Relaxed structures from a DFT study of Ni on Y's site in Y2O3 (Ia-3)

They can include metastable forms and reference structures, such as a clean host or a free molecule. Learned potentials proposed many of the starting structures, and made any amorphous part.

A periodic cell (NiO48Y31, charge +2, atomic moments summing to 4.6 μB), relaxed in r2SCAN:
80
Lattice="0 0 -10.6087 0 10.6087 0 10.6087 0 0" pbc="T T T"
Y 7.992 2.272 -10.594
Y 2.64 2.992 -10.566
Ni 0.005 10.608 -10.605
O 9.258 9.354 -9.759
O 3.822 1.381 -9.576
O 6.816 3.917 -9.572
O 1.493 6.707 -9.575
O 9.699 1.405 -9.301
O 1.03 3.831 -9.219
O 6.357 6.817 -9.248
O 4.208 9.125 -9.237
O 1.307 9.692 -9.216
O 6.72 1.032 -9.115
O 3.918 4.254 -9.118
O 9.233 6.418 -9.125
Y 5.321 2.663 -8.304
Y 0.035 7.987 -8.345
Y 2.972 0.031 -7.96
Y 8.356 0.004 -7.979
Y 2.316 5.321 -7.952
Y 7.619 5.319 -7.963
Y 0.026 2.636 -7.614
Y 5.287 7.962 -7.627
O 1.383 1.043 -6.766
O 9.24 4.256 -6.814
O 3.923 6.352 -6.797
O 6.699 9.574 -6.827
O 4.259 1.498 -6.688
O 6.354 3.816 -6.691
O 1.039 6.821 -6.701
O 9.574 9.116 -6.738
O 9.117 1.377 -6.387
O 1.496 3.926 -6.35
O 6.791 6.69 -6.359
O 3.798 9.243 -6.358
Y 10.606 0.001 -5.306
Y 2.655 2.303 -5.288
Y 7.95 2.986 -5.315
Y 5.302 5.302 -5.308
Y 10.605 5.305 -5.308
Y 2.658 7.623 -5.295
Y 7.952 8.304 -5.327
Y 5.302 10.607 -5.306
O 6.806 1.364 -4.257
O 3.813 3.917 -4.253
O 9.109 6.681 -4.263
O 1.487 9.232 -4.228
O 1.035 1.492 -3.875
O 9.568 3.789 -3.914
O 4.254 6.79 -3.924
O 6.349 9.109 -3.926
O 3.906 1.035 -3.784
O 6.682 4.257 -3.818
O 1.366 6.349 -3.802
O 9.224 9.562 -3.848
Y 5.321 2.647 -2.986
Y 10.582 7.969 -2.999
Y 8.29 5.285 -2.661
Y 7.637 10.58 -2.655
Y 2.987 5.292 -2.65
Y 2.249 10.6 -2.634
Y 10.569 2.623 -2.271
Y 5.284 7.946 -2.311
O 1.374 4.19 -1.489
O 6.688 6.355 -1.496
O 3.888 9.578 -1.497
O 9.297 0.924 -1.402
O 6.398 1.483 -1.376
O 4.247 3.789 -1.366
O 9.573 6.778 -1.394
O 0.909 9.198 -1.312
O 9.114 3.903 -1.037
O 3.791 6.691 -1.04
O 6.784 9.228 -1.04
O 1.346 1.255 -0.853
Y 5.304 -0.001 -0.002
Y -0.001 5.306 -0.004
Y 5.304 5.303 -0.005
Y 7.965 7.618 -0.045
Y 2.616 8.335 -0.022

A periodic cell (NiO48Y31, charge -1, atomic moments summing to 2 μB), relaxed in r2SCAN:
80
Lattice="0 0 -10.6087 0 10.6087 0 10.6087 0 0" pbc="T T T"
Y 0.031 0.023 -10.593
Y 5.267 0.004 -10.56
Y 2.64 2.993 -10.606
Y 5.293 5.31 -10.595
Y 7.948 7.621 -10.595
Y 2.665 8.354 -10.563
O 3.739 1.369 -9.563
O 6.789 3.932 -9.571
O 1.494 6.705 -9.569
O 9.137 9.242 -9.574
O 9.559 1.51 -9.241
O 1.027 3.825 -9.243
O 6.331 6.811 -9.227
O 4.229 9.18 -9.173
O 6.682 1.047 -9.114
O 3.909 4.255 -9.117
O 9.231 6.364 -9.106
O 1.419 9.639 -9.094
Y 5.264 2.614 -8.298
Y 0.037 7.992 -8.307
Ni 2.877 0.142 -8.167
Y 8.312 0.005 -7.963
Y 2.295 5.305 -7.959
Y 7.597 5.312 -7.954
Y 0.029 2.629 -7.624
Y 5.252 8.01 -7.581
O 1.438 1.005 -6.899
O 9.229 4.256 -6.807
O 3.912 6.309 -6.803
O 6.714 9.573 -6.81
O 4.276 1.466 -6.71
O 6.342 3.797 -6.69
O 1.031 6.791 -6.687
O 9.573 9.111 -6.697
O 9.147 1.371 -6.352
O 1.496 3.911 -6.356
O 6.79 6.682 -6.337
O 3.94 9.091 -6.137
Y 2.678 2.254 -5.375
Y 0.057 10.584 -5.36
Y 5.279 10.594 -5.35
Y 7.958 2.985 -5.316
Y 5.298 5.292 -5.311
Y 10.607 5.297 -5.313
Y 2.666 7.589 -5.29
Y 7.956 8.309 -5.306
O 6.812 1.382 -4.252
O 3.803 3.903 -4.274
O 9.117 6.683 -4.264
O 1.489 9.21 -4.25
O 1.044 1.482 -3.968
O 9.559 3.811 -3.934
O 4.269 6.755 -3.898
O 6.374 9.106 -3.909
O 3.924 1.036 -3.82
O 6.684 4.257 -3.815
O 1.363 6.324 -3.791
O 9.248 9.58 -3.828
Y 5.3 2.637 -3.008
Y 0 7.963 -2.995
Y 8.293 5.309 -2.656
Y 2.308 10.604 -2.668
Y 7.605 10.605 -2.653
Y 3.002 5.293 -2.647
Y 10.605 2.647 -2.329
Y 5.298 7.963 -2.305
O 9.23 1.05 -1.495
O 1.364 4.261 -1.496
O 6.678 6.349 -1.489
O 3.921 9.575 -1.482
O 6.332 1.492 -1.371
O 4.257 3.806 -1.378
O 9.552 6.808 -1.377
O 1.04 9.123 -1.364
O 1.49 1.389 -1.079
O 9.113 3.932 -1.05
O 3.804 6.695 -1.022
O 6.781 9.234 -1.017
Y 7.942 2.312 -0.006
Y 10.602 5.32 -0.004

A periodic cell (NiO48Y31, charge +1), relaxed in r2SCAN:
80
Lattice="0 0 -10.6087 0 10.6087 0 10.6087 0 0" pbc="T T T"
Y 5.292 0.048 -10.591
Y 0.058 0.067 -10.577
Y 2.611 3.003 -10.603
Y 7.963 7.643 -10.595
Y 2.673 8.366 -10.552
O 6.779 3.937 -9.563
O 1.498 6.729 -9.551
O 9.209 9.255 -9.559
O 3.608 1.308 -9.445
O 9.56 1.509 -9.23
O 1.024 3.844 -9.241
O 6.291 6.857 -9.236
O 6.676 1.062 -9.122
O 3.914 4.237 -9.12
O 9.218 6.381 -9.093
O 4.211 9.358 -9.06
O 1.596 9.687 -8.969
Y 5.275 2.629 -8.312
Y 0.043 7.974 -8.276
Ni 3.068 0.002 -7.96
Y 8.313 0 -7.958
Y 2.304 5.304 -7.959
Y 7.604 5.304 -7.959
Y 0.042 2.634 -7.642
Y 5.275 7.979 -7.607
O 1.593 0.922 -6.945
O 4.214 1.252 -6.856
O 9.219 4.227 -6.824
O 3.913 6.372 -6.797
O 6.675 9.546 -6.796
O 6.291 3.753 -6.682
O 1.024 6.764 -6.676
O 9.56 9.099 -6.687
O 3.599 9.304 -6.481
O 9.209 1.353 -6.358
O 1.499 3.88 -6.366
O 6.78 6.672 -6.355
Y 2.673 2.242 -5.365
Y 7.963 2.966 -5.323
Y 5.292 5.304 -5.304
Y 10.598 5.276 -5.305
Y 2.61 7.608 -5.316
Y 7.963 8.284 -5.304
Y 0.059 10.542 -5.341
Y 5.293 10.562 -5.326
O 6.775 1.349 -4.3
O 3.804 3.902 -4.287
O 9.122 6.676 -4.254
O 1.502 9.208 -4.21
O 1.062 1.484 -4.004
O 3.932 1.022 -3.862
O 9.545 3.796 -3.941
O 4.243 6.811 -3.932
O 6.34 9.104 -3.928
O 6.679 4.246 -3.827
O 1.366 6.338 -3.819
O 9.25 9.568 -3.829
Y 5.295 2.65 -3.017
Y 0.001 7.951 -2.969
Y 2.321 0 -2.654
Y 7.618 0 -2.655
Y 2.99 5.305 -2.654
Y 8.285 5.304 -2.655
Y 0 2.657 -2.34
Y 5.295 7.96 -2.291
O 9.251 1.039 -1.479
O 1.365 4.271 -1.491
O 6.679 6.363 -1.483
O 6.341 1.507 -1.382
O 4.243 3.799 -1.378
O 9.545 6.813 -1.368
O 3.932 9.586 -1.446
O 1.062 9.124 -1.305
O 1.502 1.401 -1.098
O 9.123 3.933 -1.055
O 3.803 6.708 -1.022
O 6.777 9.261 -1.011
Y 7.963 2.325 -0.005
Y 5.291 5.306 -0.005
Y 10.598 5.332 -0.004

A periodic cell (NiO48Y31, charge +1, atomic moments summing to 1.9 μB), relaxed in r2SCAN:
80
Lattice="0 0 -10.6087 0 10.6087 0 10.6087 0 0" pbc="T T T"
Y 5.295 0.031 -10.579
Y 0.032 0.068 -10.601
Y 7.961 7.638 -10.601
Y 2.677 8.352 -10.567
O 6.779 3.935 -9.564
O 9.207 9.25 -9.56
O 3.722 1.353 -9.526
O 1.491 6.739 -9.546
O 9.559 1.513 -9.237
O 1.029 3.841 -9.243
O 6.306 6.849 -9.239
O 6.688 1.054 -9.114
O 3.916 4.249 -9.121
O 9.221 6.374 -9.091
O 4.163 9.302 -9.089
O 1.558 9.724 -8.958
Y 5.273 2.623 -8.31
Y 0.017 7.958 -8.271
Ni 2.925 -0.001 -7.958
Y 8.319 0 -7.958
Y 2.307 5.304 -7.959
Y 7.595 5.304 -7.959
Y 0.018 2.65 -7.647
Y 5.271 7.985 -7.606
O 1.559 0.886 -6.959
O 4.163 1.306 -6.829
O 9.222 4.234 -6.826
O 3.915 6.36 -6.797
O 6.687 9.554 -6.804
O 6.306 3.76 -6.678
O 1.028 6.767 -6.675
O 9.559 9.095 -6.681
O 9.207 1.358 -6.357
O 1.491 3.871 -6.372
O 6.779 6.674 -6.354
O 3.719 9.258 -6.394
Y 2.677 2.257 -5.35
Y 7.961 2.971 -5.317
Y 5.296 5.299 -5.308
Y 10.601 5.281 -5.304
Y 2.628 7.605 -5.307
Y 7.953 8.283 -5.304
Y 0.033 10.54 -5.318
Y 5.295 10.578 -5.34
O 6.788 1.36 -4.289
O 3.804 3.9 -4.286
O 9.125 6.677 -4.256
O 1.502 9.208 -4.219
O 1.056 1.48 -3.998
O 3.935 1.031 -3.851
O 9.552 3.801 -3.94
O 4.25 6.8 -3.927
O 6.343 9.113 -3.931
O 6.682 4.249 -3.823
O 1.374 6.337 -3.814
O 9.249 9.568 -3.825
Y 5.301 2.647 -3.009
Y 0.001 7.95 -2.97
Y 2.325 0.001 -2.655
Y 7.611 0 -2.655
Y 3.002 5.304 -2.655
Y 8.288 5.305 -2.655
Y 0.002 2.66 -2.339
Y 5.302 7.962 -2.3
O 9.249 1.042 -1.484
O 1.373 4.273 -1.495
O 6.681 6.36 -1.486
O 3.935 9.578 -1.458
O 6.343 1.497 -1.378
O 4.251 3.81 -1.381
O 9.552 6.808 -1.369
O 1.056 9.129 -1.312
O 1.502 1.401 -1.09
O 9.124 3.932 -1.054
O 3.803 6.71 -1.024
O 6.789 9.249 -1.02
Y 7.953 2.326 -0.004
Y 2.629 3.004 -0.003
Y 5.295 5.311 -0.001
Y 10.601 5.327 -0.005

A periodic cell (NiO48Y31, charge +1, atomic moments summing to 3.7 μB), relaxed in r2SCAN:
80
Lattice="0 0 -10.6087 0 10.6087 0 10.6087 0 0" pbc="T T T"
Y 0.031 0.027 -10.585
Y 2.618 2.994 -10.582
Y 2.671 8.312 -10.59
Y 5.304 10.572 -10.579
O 6.794 3.925 -9.563
O 1.497 6.704 -9.556
O 9.166 9.242 -9.563
O 3.56 1.199 -9.278
O 4.338 9.031 -9.306
O 9.554 1.501 -9.229
O 1.033 3.833 -9.238
O 6.36 6.79 -9.23
O 6.649 1.046 -9.11
O 3.923 4.206 -9.104
O 9.242 6.369 -9.108
O 1.497 9.644 -9.011
Y 0.027 7.969 -8.289
Y 5.301 2.641 -8.248
Ni 2.845 0.016 -7.95
Y 8.306 0.001 -7.958
Y 2.308 5.305 -7.959
Y 7.626 5.301 -7.96
Y 5.316 7.957 -7.669
Y 0.022 2.645 -7.63
O 1.485 0.976 -6.904
O 9.241 4.242 -6.807
O 3.923 6.405 -6.814
O 6.649 9.562 -6.808
O 6.352 3.81 -6.688
O 1.031 6.776 -6.681
O 9.554 9.109 -6.689
O 3.552 9.407 -6.658
O 4.312 1.548 -6.626
O 9.163 1.37 -6.352
O 1.496 3.907 -6.363
O 6.801 6.677 -6.353
Y 5.311 0.044 -5.337
Y 2.674 2.299 -5.328
Y 7.97 2.991 -5.31
Y 5.307 5.317 -5.306
Y 10.604 5.289 -5.304
Y 2.614 7.607 -5.333
Y 7.948 8.296 -5.306
Y 0.026 10.583 -5.331
O 6.787 1.364 -4.289
O 3.81 3.929 -4.263
O 9.121 6.685 -4.261
O 1.526 9.227 -4.271
O 1.043 1.483 -3.959
O 4.249 6.83 -3.953
O 9.563 3.805 -3.925
O 6.335 9.127 -3.934
O 3.931 1.027 -3.821
O 6.682 4.26 -3.82
O 1.389 6.355 -3.831
O 9.252 9.577 -3.827
Y 5.298 2.652 -3.001
Y 0.001 7.958 -2.988
Y 2.314 0.001 -2.654
Y 3 5.305 -2.653
Y 8.298 5.306 -2.654
Y 7.616 10.607 -2.651
Y 0.002 2.652 -2.321
Y 5.299 7.958 -2.308
O 9.253 1.034 -1.481
O 1.392 4.252 -1.475
O 6.681 6.35 -1.488
O 3.929 9.583 -1.487
O 6.336 1.483 -1.378
O 4.248 3.779 -1.356
O 9.565 6.806 -1.382
O 1.042 9.129 -1.352
O 1.524 1.384 -1.042
O 9.121 3.925 -1.046
O 3.809 6.682 -1.046
O 6.786 9.248 -1.018
Y 7.947 2.312 -0.002
Y 5.306 5.291 -0.003
Y 10.605 5.322 -0.005
Y 7.972 7.621 0

A periodic cell (NiO48Y31, charge +3), relaxed in r2SCAN:
80
Lattice="0 0 -10.6087 0 10.6087 0 10.6087 0 0" pbc="T T T"
Y 5.323 0.046 -10.607
Y 2.617 2.992 -10.596
Y 7.955 7.636 -10.601
O 6.773 3.931 -9.566
O 1.489 6.841 -9.499
O 9.259 9.238 -9.533
O 3.667 1.274 -9.415
O 9.549 1.517 -9.265
O 1.026 3.889 -9.259
O 6.285 6.852 -9.238
O 6.688 1.053 -9.118
O 3.911 4.236 -9.123
O 9.199 6.344 -9.085
O 4.198 9.316 -9.092
O 1.491 10.098 -8.464
Y 5.293 2.643 -8.32
Y 10.531 7.859 -8.21
Ni 3.35 -0.001 -7.958
Y 8.324 0 -7.954
Y 2.316 5.306 -7.956
Y 7.558 5.304 -7.957
Y 10.527 2.754 -7.702
Y 5.292 7.964 -7.593
O 1.505 0.502 -7.462
O 4.19 1.292 -6.822
O 9.197 4.266 -6.825
O 3.911 6.371 -6.785
O 6.687 9.553 -6.794
O 6.285 3.754 -6.673
O 1.026 6.723 -6.652
O 9.55 9.093 -6.645
O 3.668 9.332 -6.5
O 9.262 1.371 -6.376
O 1.488 3.769 -6.416
O 6.773 6.677 -6.346
Y 2.736 2.322 -5.28
Y 7.956 2.974 -5.309
Y 0.003 5.262 -5.274
Y 5.301 5.315 -5.296
Y 2.618 7.618 -5.314
Y 7.949 8.259 -5.286
Y 5.322 10.562 -5.307
Y 10.567 10.516 -5.234
O 6.8 1.349 -4.3
O 3.794 3.902 -4.277
O 9.148 6.669 -4.248
O 1.497 9.219 -4.206
O 1.092 1.492 -4.055
O 9.549 3.789 -3.938
O 4.248 6.817 -3.933
O 6.347 9.107 -3.926
O 3.955 1.039 -3.842
O 6.683 4.249 -3.823
O 1.383 6.334 -3.811
O 9.247 9.558 -3.789
Y 5.324 2.655 -2.991
Y 0.018 7.927 -2.951
Y 2.345 0.001 -2.651
Y 7.601 0 -2.652
Y 3.004 5.305 -2.651
Y 8.286 5.304 -2.651
Y 0.017 2.681 -2.35
Y 5.324 7.953 -2.313
O 9.247 1.05 -1.513
O 1.383 4.275 -1.492
O 6.682 6.359 -1.48
O 3.956 9.571 -1.464
O 6.346 1.502 -1.379
O 4.248 3.792 -1.37
O 9.547 6.821 -1.364
O 1.093 9.117 -1.246
O 1.496 1.39 -1.094
O 9.148 3.94 -1.051
O 3.796 6.709 -1.024
O 6.801 9.259 -1.005
Y 10.567 0.092 -0.066
Y 7.948 2.348 -0.017
Y 0.004 5.349 -0.03
Y 5.301 5.293 -0.006
Y 2.74 8.291 -0.021

A periodic cell (NiO48Y31, charge +3, atomic moments summing to 1.9 μB), relaxed in r2SCAN:
80
Lattice="0 0 -10.6087 0 10.6087 0 10.6087 0 0" pbc="T T T"
Y 2.627 2.992 -10.597
Y 7.965 7.634 -10.602
O 6.774 3.929 -9.559
O 1.482 6.826 -9.507
O 9.25 9.241 -9.539
O 3.723 1.262 -9.409
O 9.539 1.52 -9.26
O 1.033 3.876 -9.257
O 6.294 6.853 -9.244
O 6.676 1.044 -9.113
O 3.916 4.237 -9.122
O 9.205 6.346 -9.088
O 4.109 9.257 -9.124
O 1.42 10.091 -8.487
Y 5.297 2.656 -8.311
Y 10.537 7.87 -8.212
Ni 3.449 0 -7.957
Y 8.316 0 -7.954
Y 2.315 5.305 -7.957
Y 7.572 5.305 -7.956
Y 10.536 2.74 -7.699
Y 5.296 7.952 -7.6
O 1.431 0.497 -7.443
O 4.106 1.352 -6.787
O 9.204 4.264 -6.825
O 3.915 6.369 -6.787
O 6.675 9.563 -6.798
O 6.296 3.756 -6.668
O 1.034 6.735 -6.655
O 9.541 9.09 -6.651
O 3.723 9.346 -6.504
O 9.254 1.368 -6.37
O 1.482 3.783 -6.407
O 6.774 6.679 -6.353
Y 2.721 2.344 -5.25
Y 7.967 2.976 -5.307
Y 0.001 5.27 -5.281
Y 5.31 5.316 -5.293
Y 2.628 7.618 -5.314
Y 7.945 8.265 -5.29
Y 5.321 10.582 -5.292
Y 10.571 10.511 -5.245
O 6.804 1.357 -4.293
O 3.805 3.914 -4.265
O 9.143 6.674 -4.253
O 1.505 9.219 -4.218
O 1.077 1.485 -4.043
O 9.56 3.794 -3.935
O 4.254 6.818 -3.936
O 6.341 9.119 -3.931
O 3.954 1.05 -3.824
O 6.69 4.254 -3.822
O 1.392 6.338 -3.818
O 9.245 9.556 -3.795
Y 5.332 2.661 -2.985
Y 0.017 7.93 -2.96
Y 2.341 0 -2.651
Y 7.608 0.002 -2.652
Y 8.293 5.304 -2.651
Y 3.006 5.307 -2.65
Y 0.014 2.678 -2.342
Y 5.33 7.95 -2.318
O 9.244 1.052 -1.507
O 1.391 4.269 -1.487
O 6.689 6.356 -1.482
O 3.954 9.562 -1.479
O 6.34 1.489 -1.373
O 4.253 3.792 -1.366
O 9.557 6.816 -1.367
O 1.076 9.124 -1.259
O 1.505 1.39 -1.083
O 9.144 3.935 -1.048
O 3.806 6.698 -1.034
O 6.806 9.252 -1.013
Y 10.571 0.097 -0.055
Y 2.721 8.267 -0.051
Y 5.323 0.026 -0.012
Y 7.944 2.343 -0.014
Y 0.003 5.341 -0.023
Y 5.31 5.292 -0.009

A periodic cell (NiO48Y31, charge -3), relaxed in r2SCAN:
80
Lattice="0 0 -10.6087 0 10.6087 0 10.6087 0 0" pbc="T T T"
Y 0.044 0.03 -10.562
Y 2.686 2.976 -10.606
Y 5.31 5.311 -10.588
Y 7.966 7.603 -10.603
Y 5.291 10.566 -10.555
O 4.02 1.521 -9.812
O 6.799 3.915 -9.579
O 1.521 6.638 -9.594
O 9.117 9.226 -9.583
O 4.452 8.872 -9.419
O 9.5 1.58 -9.271
O 1.401 9.402 -9.279
O 1.048 3.811 -9.239
O 6.412 6.75 -9.22
O 6.723 1.003 -9.107
O 3.928 4.285 -9.112
O 9.266 6.333 -9.126
Y 5.275 2.577 -8.32
Y 0.032 7.972 -8.291
Y 2.312 5.298 -7.964
Y 7.622 5.299 -7.965
Ni 1.394 10.603 -7.963
Y 8.368 10.604 -7.962
Y 0.032 2.626 -7.636
Y 5.275 8.02 -7.607
O 9.265 4.267 -6.801
O 3.928 6.311 -6.815
O 6.722 9.594 -6.821
O 6.411 3.849 -6.708
O 1.048 6.785 -6.689
O 9.5 9.016 -6.656
O 1.403 1.196 -6.648
O 4.45 1.725 -6.509
O 9.12 1.373 -6.342
O 1.521 3.959 -6.332
O 6.8 6.683 -6.348
O 4.018 9.078 -6.118
Y 5.29 0.032 -5.374
Y 0.044 10.567 -5.366
Y 2.713 2.309 -5.312
Y 7.966 2.995 -5.326
Y 0.022 5.302 -5.313
Y 5.31 5.287 -5.339
Y 2.686 7.622 -5.323
Y 7.926 8.296 -5.297
O 9.116 6.671 -4.262
O 1.498 9.21 -4.262
O 6.843 1.395 -4.247
O 3.835 3.943 -4.243
O 1.039 1.468 -3.902
O 9.578 3.808 -3.933
O 4.288 6.767 -3.925
O 6.367 9.132 -3.914
O 3.937 1.047 -3.775
O 6.701 4.265 -3.822
O 1.383 6.339 -3.801
O 9.248 9.557 -3.818
Y 5.323 2.633 -2.997
Y 0.011 7.968 -3.004
Y 3.02 5.3 -2.658
Y 8.316 5.299 -2.659
Y 2.306 10.603 -2.658
Y 7.625 10.603 -2.66
Y 0.01 2.63 -2.314
Y 5.322 7.965 -2.324
O 9.246 1.041 -1.5
O 1.382 4.258 -1.518
O 6.699 6.334 -1.498
O 3.937 9.55 -1.542
O 6.368 1.466 -1.406
O 4.289 3.832 -1.394
O 9.579 6.79 -1.385
O 1.04 9.129 -1.415
O 1.498 1.387 -1.056
O 9.115 3.927 -1.055
O 3.835 6.657 -1.074
O 6.842 9.203 -1.075
Y 7.926 2.301 -0.021
Y 0.021 5.296 -0.005
Y 2.712 8.289 -0.006

A periodic cell (NiO48Y31, charge -2, atomic moments summing to 1 μB), relaxed in r2SCAN:
80
Lattice="0 0 -10.6087 0 10.6087 0 10.6087 0 0" pbc="T T T"
Y 0.036 0.021 -10.578
Y 5.297 5.331 -10.603
Y 7.96 7.626 -10.605
Y 2.68 8.347 -10.564
Y 5.278 10.606 -10.559
O 4 1.55 -9.81
O 6.8 3.936 -9.587
O 1.507 6.693 -9.566
O 9.122 9.239 -9.565
O 4.395 8.953 -9.359
O 9.57 1.504 -9.231
O 1.037 3.818 -9.238
O 6.385 6.788 -9.22
O 6.722 1.034 -9.109
O 3.917 4.314 -9.117
O 9.255 6.359 -9.12
O 1.366 9.601 -9.099
Y 5.268 2.613 -8.331
Y 0.044 7.992 -8.275
Y 8.31 0 -7.956
Y 2.293 5.299 -7.962
Y 7.619 5.313 -7.963
Y 0.038 2.612 -7.615
Y 5.276 8.002 -7.628
Ni 2.4 9.956 -7.47
O 1.384 1.006 -6.808
O 9.255 4.248 -6.81
O 3.902 6.363 -6.813
O 6.683 9.578 -6.808
O 6.392 3.871 -6.714
O 1.002 6.735 -6.678
O 9.527 9.089 -6.678
O 4.449 1.724 -6.528
O 1.501 3.903 -6.351
O 9.124 1.368 -6.348
O 6.785 6.697 -6.346
O 3.807 9.254 -6.313
Y 5.281 0.053 -5.372
Y 2.685 2.267 -5.364
Y 0.056 10.566 -5.352
Y 7.941 2.998 -5.337
Y 5.284 5.298 -5.338
Y 10.606 5.276 -5.301
Y 2.614 7.64 -5.347
Y 7.931 8.305 -5.297
O 6.807 1.393 -4.267
O 3.79 3.937 -4.267
O 9.104 6.671 -4.26
O 1.49 9.214 -4.21
O 4.256 6.818 -3.95
O 1.032 1.476 -3.935
O 9.542 3.798 -3.928
O 6.338 9.137 -3.937
O 3.918 1.035 -3.798
O 6.67 4.272 -3.827
O 1.362 6.353 -3.823
O 9.234 9.555 -3.814
Y 5.294 2.652 -3.008
Y 10.602 7.963 -2.986
Y 7.611 0.01 -2.663
Y 3.003 5.329 -2.672
Y 8.288 5.3 -2.654
Y 2.301 0.009 -2.643
Y 0.003 2.645 -2.319
Y 5.294 7.985 -2.316
O 9.243 1.044 -1.492
O 1.369 4.285 -1.525
O 6.679 6.357 -1.5
O 3.92 9.58 -1.511
O 6.376 1.504 -1.405
O 4.274 3.865 -1.41
O 9.558 6.794 -1.38
O 1.028 9.129 -1.359
O 1.486 1.403 -1.054
O 3.801 6.705 -1.056
O 6.823 9.228 -1.074
O 9.118 3.93 -1.045
Y 7.947 2.303 -0.006
Y 2.681 3.011 -0.015
Y 0.007 5.315 0.001

A periodic cell (NiO48Y31, atomic moments summing to 1 μB), relaxed in r2SCAN:
80
Lattice="0 0 -10.6087 0 10.6087 0 10.6087 0 0" pbc="T T T"
Y 5.286 0.029 -10.564
Y 0.038 0.066 -10.606
Y 5.288 5.322 -10.599
Y 7.951 7.636 -10.59
Y 2.674 8.38 -10.551
O 3.745 1.396 -9.61
O 6.776 3.935 -9.567
O 1.49 6.747 -9.554
O 9.195 9.251 -9.57
O 9.552 1.522 -9.249
O 1.02 3.846 -9.249
O 6.308 6.841 -9.229
O 6.687 1.059 -9.113
O 3.905 4.255 -9.125
O 9.224 6.377 -9.088
O 4.136 9.34 -9.043
O 1.51 9.76 -9.035
Y 5.255 2.615 -8.327
Y 0.032 7.981 -8.283
Ni 2.875 0.155 -8.098
Y 8.323 0.004 -7.966
Y 2.296 5.308 -7.959
Y 7.588 5.308 -7.957
Y 0.018 2.647 -7.651
Y 5.251 8.002 -7.553
O 1.497 0.952 -6.986
O 4.117 1.247 -6.896
O 9.214 4.243 -6.819
O 3.908 6.301 -6.798
O 6.723 9.563 -6.811
O 6.299 3.74 -6.681
O 1.023 6.776 -6.68
O 9.57 9.102 -6.69
O 9.189 1.362 -6.36
O 1.487 3.885 -6.37
O 6.785 6.666 -6.339
O 3.982 9.034 -6.058
Y 2.672 2.242 -5.386
Y 7.962 2.97 -5.314
Y 5.291 5.283 -5.307
Y 10.6 5.288 -5.306
Y 2.66 7.563 -5.273
Y 7.959 8.292 -5.304
Y 0.041 10.548 -5.338
Y 5.3 10.555 -5.345
O 6.811 1.371 -4.258
O 3.798 3.881 -4.294
O 9.123 6.681 -4.256
O 1.493 9.203 -4.23
O 1.06 1.483 -4.013
O 3.933 1.037 -3.869
O 9.55 3.805 -3.941
O 4.269 6.737 -3.884
O 6.384 9.106 -3.904
O 6.683 4.247 -3.818
O 1.356 6.315 -3.783
O 9.258 9.575 -3.831
Y 5.3 2.64 -3.013
Y 0.005 7.953 -2.977
Y 7.616 -0.001 -2.65
Y 8.287 5.31 -2.656
Y 2.327 10.607 -2.674
Y 3 5.291 -2.645
Y 0.001 2.661 -2.344
Y 5.302 7.958 -2.3
O 9.243 1.058 -1.496
O 1.355 4.274 -1.498
O 6.68 6.358 -1.482
O 3.932 9.582 -1.459
O 6.335 1.494 -1.373
O 4.254 3.816 -1.386
O 9.544 6.816 -1.369
O 1.058 9.13 -1.329
O 1.497 1.402 -1.114
O 9.118 3.939 -1.056
O 3.799 6.715 -1.007
O 6.784 9.244 -1.008
Y 7.947 2.326 -0.012
Y 2.628 3.012 -0.011
Y 10.599 5.333 -0.01

A periodic cell (NiO48Y31, atomic moments summing to 2.9 μB), relaxed in r2SCAN:
80
Lattice="0 0 -10.6087 0 10.6087 0 10.6087 0 0" pbc="T T T"
Y 0.042 0.035 -10.579
Y 2.64 2.974 -10.583
Y 5.3 5.298 -10.607
Y 7.96 7.625 -10.601
Y 2.673 8.333 -10.577
Y 5.268 10.605 -10.565
O 6.789 3.925 -9.569
O 1.499 6.704 -9.56
O 9.167 9.243 -9.565
O 3.681 1.278 -9.411
O 9.56 1.504 -9.227
O 1.038 3.821 -9.237
O 6.339 6.806 -9.231
O 4.278 9.114 -9.244
O 6.674 1.044 -9.114
O 3.919 4.238 -9.112
O 9.238 6.366 -9.105
O 1.489 9.647 -9.025
Y 5.273 2.618 -8.28
Y 0.036 7.977 -8.294
Y 8.306 0 -7.959
Y 2.308 5.305 -7.96
Y 7.608 5.304 -7.959
Ni 2.926 10.602 -7.948
Y 0.035 2.631 -7.625
Y 5.276 7.99 -7.64
O 1.49 0.961 -6.89
O 9.238 4.242 -6.813
O 3.918 6.375 -6.806
O 6.672 9.566 -6.805
O 4.277 1.492 -6.674
O 6.34 3.802 -6.686
O 1.038 6.788 -6.681
O 9.561 9.105 -6.691
O 3.67 9.34 -6.516
O 9.167 1.366 -6.352
O 1.498 3.904 -6.359
O 6.79 6.684 -6.351
Y 5.271 0.004 -5.349
Y 2.674 2.276 -5.34
Y 7.96 2.985 -5.316
Y 5.301 5.311 -5.313
Y 10.607 5.293 -5.309
Y 2.638 7.634 -5.333
Y 7.948 8.302 -5.307
Y 0.04 10.574 -5.337
O 6.784 1.367 -4.287
O 3.807 3.923 -4.268
O 9.12 6.684 -4.261
O 1.504 9.219 -4.248
O 1.038 1.484 -3.964
O 9.562 3.807 -3.931
O 4.252 6.822 -3.943
O 6.333 9.116 -3.932
O 3.921 1.028 -3.818
O 6.682 4.259 -3.82
O 1.385 6.351 -3.828
O 9.241 9.572 -3.823
Y 5.298 2.645 -3.01
Y 0.002 7.959 -2.988
Y 2.304 0 -2.655
Y 7.603 0 -2.654
Y 2.997 5.306 -2.653
Y 8.297 5.303 -2.655
Y 0 2.648 -2.321
Y 5.297 7.966 -2.299
O 9.241 1.035 -1.483
O 1.383 4.258 -1.487
O 6.683 6.351 -1.491
O 3.92 9.581 -1.489
O 6.333 1.492 -1.377
O 4.252 3.788 -1.367
O 9.561 6.802 -1.378
O 1.039 9.126 -1.345
O 1.504 1.39 -1.062
O 9.121 3.926 -1.045
O 3.808 6.688 -1.04
O 6.785 9.242 -1.024
Y 7.947 2.307 -0.003
Y 0.001 5.317 -0.001
